Crystal record: SrLa2HfO6 (R3)

This crystal was built from SrBi2HfO6 (R3) by replacing Bi by La.

Our DFT code relaxed the cell in r2SCAN, with our DFT code's soft PAW datasets, plane waves to 500 eV, Gaussian smearing of 0.02 eV. A copy was also relaxed with the hybrid HSE06 (our DFT code), PBEsol (our DFT code) and the machine-learned potential MACE-MPA-0.

Computing times, on virtual CPUs of a shared AMD EPYC server
Method | k-points | One run
r2SCAN (our DFT code) | 5×5×5 | 55 s on 1 CPU
PBEsol (our DFT code) | 5×5×5 | 38 s on 1 CPU
SCAN (VASP) | 5×5×5 | not given
mBEEF (VASP) | 5×5×5 | not given
HSE06 (our DFT code) | 4×4×4 | 70 s on 2 CPUs
HISS (our DFT code) | 3×3×3 | 79 s on 1 CPU
MACE-MPA-0 | n/a | under 1 s on 1 CPU
One run is the wall time to compute the 10-atom cell from scratch, at fixed geometry with those k-points, plus any analysis of its bands, orbitals and charges, which differs between methods. Semilocal runs correct the energies, forces and stresses of HSE06 (our DFT code) and HISS (our DFT code) for a coarse k-mesh, and a single run's time leaves them out.

The crystal is trigonal (R3). Its primitive cell in POSCAR format:
SrLa2HfO6
1.0
3.0095 1.7375 5.0642
-3.0095 1.7375 5.0642
0 -3.475 5.0642
O Sr Hf La
6 1 1 2
Direct
0.2249 0.5969 0.8302
0.5969 0.8302 0.2249
0.8302 0.2249 0.5969
0.3896 0.1293 0.6622
0.1293 0.6622 0.3896
0.6622 0.3896 0.1293
0.997 0.997 0.997
0.4871 0.4871 0.4871
0.7689 0.7689 0.7689
0.2675 0.2675 0.2675

Sr has 6 O at 2.42 to 2.57 Å; La has 6 O at 2.34 to 2.59 Å; Hf has 6 O at 2.08 to 2.14 Å.

Property | r2SCAN | HSE06 | PBEsol | MACE-MPA-0
Band gap (eV) | 4.72 | 5.71 | 4.12 | n/a
Formation energy (eV/atom) | −3.595 | −3.426 | −3.375 | −3.522
Volume per atom (Å³) | 15.89 | 15.91 | 15.59 | 16.27
Mean static permittivity | n/a | n/a | 18.9 | n/a
Bulk modulus (GPa) | n/a | n/a | 111 | 107
Harmonic-mean electron mass (m_e) | 0.630 | n/a | 0.568 | n/a
Harmonic-mean hole mass (m_e) | 2.09 | n/a | 2.07 | n/a

In r2SCAN the gap is indirect; the valence edge is mainly O p. PBEsol in the program GPAW has no result, as it didn't converge within the allowed steps.

At 0 K, r2SCAN finds no imaginary vibration at the zone centre.